Crystal record: SrFe2HfO6 (R3)

SrFe2HfO6 was derived from BaFe2HfO6 (R32; itself made from LaAlO3 by substitution) by replacing Ba by Sr.

We optimised the atoms and lattice with plane-wave r2SCAN in VASP, keeping the symmetry. We then ran the hybrid r2SCANh (VASP) on the result. For comparison we relaxed it with PBE (VASP).

Computing times, on virtual CPUs of a shared server
Method | k-points | One run
r2SCAN (VASP) | 6×6×6 | not given
r2SCAN (GPAW) | 6×6×6 | 6.4 min on 8 CPUs
PBE (VASP) | 6×6×6 | not given
mBJ (VASP) | 6×6×6 | not given
r2SCANh (VASP) | 3×3×3 | not given
One run is the wall time to compute the 10-atom cell from scratch, at fixed geometry with those k-points, plus any analysis of its bands, orbitals and charges, which differs between methods.

In PBE, the valence edge lies off the points of symmetry and was only roughly located, which at times puts the hole mass 10% or more off. Bulk SrFe2HfO6 was computed with one antiparallel order, which can lower its symmetry. At its relaxed geometry under PBE, the parallel order ends about 380 meV per magnetic atom higher, and no other order was tried.

data_SrFe2HfO6
_symmetry_space_group_name_H-M 'R3'
_symmetry_Int_Tables_number 146
_cell_length_a 5.38
_cell_length_b 5.38
_cell_length_c 14.069
_cell_angle_alpha 90
_cell_angle_beta 90
_cell_angle_gamma 120
loop_
_atom_site_label
_atom_site_fract_x
_atom_site_fract_y
_atom_site_fract_z
O1 0.3605 0.0004 0.0075
O2 0.3537 0.2337 0.1819
Fe1 0 0 0.2492
Fe2 0 0 0.7433
Sr1 0 0 0.4839
Hf1 0 0 0.9555

Property | Method and value
Band gap (eV) | r2SCAN gives 1.76, r2SCANh gives 3.04, PBE gives 0.91
Formation energy (eV/atom) | r2SCAN gives −2.637, PBE gives −2.258
Volume per atom (Å³) | r2SCAN gives 11.76, PBE gives 12.09
Harmonic-mean hole mass (m_e) | PBE gives 3.08

In r2SCAN the gap is indirect; the valence edge is mainly O p and Fe d; the conduction edge is mainly Fe d.

At 0 K, the machine-learned potential MACE-MPA-0 finds no imaginary vibration in a supercell of 80 atoms.